Relaxed structures: NbPdSi2

In NbPdSi2 at 6 GPa, every Pd atom was replaced by Ir or Pt. Each began in the structure of NbPdSi2, and the atoms and the lattice relaxed at 6 GPa within its symmetry.

NbIrSi2 (P21/m), at 6 GPa, relaxed in PBEsol (Quantum ESPRESSO):
{"group": "P2_1/m", "cell": {"a": 4.561, "b": 4.051, "c": 6.077, "beta": 99.46}, "sites": [["Ir", "2e", 0.2005, 0.25, 0.7969], ["Nb", "2e", 0.3092, 0.25, 0.2952], ["Si", "2e", 0.1672, 0.75, 0.5416], ["Si", "2e", 0.2547, 0.75, 0.0184]]}

NbPtSi2 (P21/m), at 6 GPa, relaxed in PBEsol (Quantum ESPRESSO):
{"group": "P2_1/m", "cell": {"a": 4.847, "b": 3.248, "c": 7.454, "beta": 96.96}, "sites": [["Nb", "2e", 0.3867, 0.75, 0.6959], ["Pt", "2e", 0.1033, 0.75, 0.1977], ["Si", "2e", 0.1486, 0.25, 0.4461], ["Si", "2e", 0.3223, 0.25, 0.9865]]}
